Relaxed structures: Zr4NbC4

Films of Zr4NbC4 with (001) faces were cut to different thicknesses. Each has the bulk's composition, and bare surfaces. Indices refer to the conventional cell of the ordered crystal (I4/m). The in-plane lattice was held at the bulk's, and all atoms relaxed.

The (001) surface of Zr4NbC4 (I4/m), 4.7 Å film, relaxed in r2SCAN:
18
Lattice="7.3286 0 0 0 7.3286 0 0 0 15.3353" pbc="T T F"
Zr 5.039 0.815 6.537
C 2.964 1.518 6.517
Zr 0.815 2.29 6.537
C 5.811 2.964 6.517
C 1.518 4.365 6.517
Zr 6.513 5.039 6.537
C 4.365 5.811 6.517
Zr 2.29 6.513 6.537
Nb 3.664 3.664 6.713
Nb 0 0 8.622
C 5.182 0.701 8.818
Zr 2.849 1.375 8.798
C 0.701 2.147 8.818
Zr 5.954 2.849 8.798
Zr 1.375 4.479 8.798
C 6.628 5.182 8.818
Zr 4.479 5.954 8.798
C 2.147 6.628 8.818

The (001) surface of Zr4NbC4 (I4/m), 4.7 Å film, relaxed in PBEsol:
18
Lattice="7.2713 0 0 0 7.2713 0 0 0 15.3353" pbc="T T F"
Zr 5.005 0.8 6.548
C 2.941 1.506 6.525
Zr 0.8 2.266 6.548
C 5.766 2.941 6.525
C 1.506 4.33 6.525
Zr 6.471 5.005 6.548
C 4.33 5.766 6.525
Zr 2.266 6.471 6.548
Nb 3.636 3.636 6.725
Nb 0 0 8.611
C 5.141 0.695 8.81
Zr 2.835 1.37 8.787
C 0.695 2.13 8.81
Zr 5.902 2.835 8.787
Zr 1.37 4.436 8.787
C 6.577 5.141 8.81
Zr 4.436 5.902 8.787
C 2.13 6.577 8.81

The (001) surface of Zr4NbC4 (I4/m), 7.0 Å film, relaxed in r2SCAN:
27
Lattice="7.3286 0 0 0 7.3286 0 0 0 17.6705" pbc="T T F"
C 2.969 1.523 6.473
C 5.805 2.969 6.473
C 1.523 4.359 6.473
C 4.359 5.805 6.473
Zr 5.042 0.811 6.561
Zr 0.811 2.286 6.561
Zr 6.518 5.042 6.561
Zr 2.286 6.518 6.561
Nb 3.664 3.664 6.735
Nb 0 0 8.835
C 5.163 0.719 8.835
Zr 2.88 1.402 8.835
C 0.719 2.165 8.835
Zr 5.927 2.88 8.835
Zr 1.402 4.449 8.835
C 6.609 5.163 8.835
Zr 4.449 5.927 8.835
C 2.165 6.609 8.835
Nb 3.664 3.664 10.936
Zr 5.042 0.811 11.109
Zr 0.811 2.286 11.109
Zr 6.518 5.042 11.109
Zr 2.286 6.518 11.109
C 2.969 1.523 11.198
C 5.805 2.969 11.198
C 1.523 4.359 11.198
C 4.359 5.805 11.198

The (001) surface of Zr4NbC4 (I4/m), 7.0 Å film, relaxed in PBEsol:
27
Lattice="7.2713 0 0 0 7.2713 0 0 0 17.6705" pbc="T T F"
C 2.947 1.512 6.491
C 5.759 2.947 6.491
C 1.512 4.324 6.491
C 4.324 5.759 6.491
Zr 5.009 0.796 6.584
Zr 0.796 2.262 6.584
Zr 6.475 5.009 6.584
Zr 2.262 6.475 6.584
Nb 3.636 3.636 6.762
Nb 0 0 8.835
C 5.123 0.715 8.835
Zr 2.863 1.394 8.835
C 0.715 2.149 8.835
Zr 5.878 2.863 8.835
Zr 1.394 4.408 8.835
C 6.556 5.123 8.835
Zr 4.408 5.878 8.835
C 2.149 6.556 8.835
Nb 3.636 3.636 10.909
Zr 5.009 0.796 11.087
Zr 0.796 2.262 11.087
Zr 6.475 5.009 11.087
Zr 2.262 6.475 11.087
C 2.947 1.512 11.179
C 5.759 2.947 11.179
C 1.512 4.324 11.179
C 4.324 5.759 11.179

The (001) surface of Zr4NbC4 (I4/m), 9.3 Å film, relaxed in r2SCAN:
36
Lattice="7.3286 0 0 0 7.3286 0 0 0 20.0058" pbc="T T F"
C 2.967 1.53 6.452
C 5.799 2.967 6.452
C 1.53 4.362 6.452
C 4.362 5.799 6.452
Zr 5.034 0.813 6.55
Zr 0.813 2.294 6.55
Nb 3.664 3.664 6.581
Zr 6.515 5.034 6.55
Zr 2.294 6.515 6.55
Nb 0 0 8.768
C 5.162 0.711 8.795
C 0.711 2.166 8.795
C 6.618 5.162 8.795
C 2.166 6.618 8.795
Zr 2.883 1.412 8.852
Zr 5.917 2.883 8.852
Zr 1.412 4.446 8.852
Zr 4.446 5.917 8.852
Zr 5.076 0.782 11.154
C 2.954 1.498 11.211
Zr 0.782 2.252 11.154
C 5.83 2.954 11.211
Nb 3.664 3.664 11.238
C 1.498 4.375 11.211
Zr 6.547 5.076 11.154
C 4.375 5.83 11.211
Zr 2.252 6.547 11.154
Nb 0 0 13.425
Zr 2.851 1.37 13.456
Zr 5.959 2.851 13.456
Zr 1.37 4.477 13.456
Zr 4.477 5.959 13.456
C 5.194 0.697 13.554
C 0.697 2.135 13.554
C 6.631 5.194 13.554
C 2.135 6.631 13.554

The (001) surface of Zr4NbC4 (I4/m), 9.3 Å film, relaxed in PBEsol:
36
Lattice="7.2713 0 0 0 7.2713 0 0 0 20.0058" pbc="T T F"
C 2.947 1.516 6.486
C 5.756 2.947 6.486
C 1.516 4.325 6.486
C 4.325 5.756 6.486
Zr 5.004 0.797 6.582
Zr 0.797 2.267 6.582
Nb 3.636 3.636 6.635
Zr 6.474 5.004 6.582
Zr 2.267 6.474 6.582
Nb 0 0 8.791
C 5.124 0.704 8.809
C 0.704 2.148 8.809
C 6.567 5.124 8.809
C 2.148 6.567 8.809
Zr 2.865 1.405 8.86
Zr 5.867 2.865 8.86
Zr 1.405 4.406 8.86
Zr 4.406 5.867 8.86
Zr 5.04 0.771 11.145
Zr 0.771 2.231 11.145
Zr 6.501 5.04 11.145
Zr 2.231 6.501 11.145
C 2.931 1.488 11.196
C 5.783 2.931 11.196
Nb 3.636 3.636 11.215
C 1.488 4.34 11.196
C 4.34 5.783 11.196
Nb 0 0 13.37
Zr 2.838 1.368 13.423
Zr 5.903 2.838 13.423
Zr 1.368 4.433 13.423
Zr 4.433 5.903 13.423
C 5.151 0.689 13.52
C 0.689 2.12 13.52
C 6.582 5.151 13.52
C 2.12 6.582 13.52
